Crystal record: ScInW2N6 (Pm)

This crystal was modelled from ScWN3 (P21/m) by replacing 50% of the Sc by In in an ordered pattern.

Structure relaxed by PBEsol in our DFT code. Also run on that structure: the hybrid HSE06 (VASP). Relaxed separately: the machine-learned potential PET-OMAD-S.

Computing times, on virtual CPUs of a shared AMD EPYC server
Method | k-points | One run
PBEsol (our DFT code) | 5×7×3 | 36 s on 1 CPU
r2SCAN (our DFT code) | 5×7×3 | 36 s on 1 CPU
MGGAC (VASP) | 5×7×3 | not given
HSE06 (VASP) | 3×4×2 | not given
HSEsol (our DFT code) | 3×4×2 | 60 s on 1 CPU
PET-OMAD-S | n/a | under 1 s on 1 CPU
One run is the wall time to compute the 10-atom cell from scratch, at fixed geometry with those k-points, plus any analysis of its bands, orbitals and charges, which differs between methods.

Spin-orbit coupling is left out of the properties listed below, though the crystal holds W.

The crystal is monoclinic (Pm). Its primitive cell in POSCAR format:
ScInW2N6
1.0
5.3231 0 -0.0021
0 3.4812 0
-2.4141 0 7.5733
N In Sc W
6 1 1 2
Direct
0.2075 0.75 0.6102
0.7817 0.25 0.3984
0.6116 0.75 0.1062
0.3744 0.25 0.8862
0.7891 0.75 0.7625
0.2055 0.25 0.2275
0.0495 0.75 0.3297
0.9733 0.25 0.6777
0.4856 0.75 0.8185
0.5217 0.25 0.1832

Sc has 6 N at 2.14 to 2.30 Å; In has 6 N at 2.13 to 2.46 Å; W has 5 N at 1.80 to 2.25 Å.

Band gap (eV): PBEsol gives 1.34, HSE06 gives 2.42
Formation energy (eV/atom): PBEsol gives −0.553, PET-OMAD-S gives −0.571
Volume per atom (Å³): PBEsol gives 14.03, PET-OMAD-S gives 14.04
Mean static permittivity: PBEsol gives 26.6
Bulk modulus (GPa): PBEsol gives 110, PET-OMAD-S gives 119
Harmonic-mean hole mass (m_e): PBEsol gives 0.86

In PBEsol the gap is indirect; the valence edge is mainly N p; the conduction edge is mainly W d and In s.

At 0 K, PBEsol finds no imaginary vibration at the zone centre. Its PBEsol energy of mixing from ScWN3 and InWN3 in the P21/m structure is +22 meV/atom.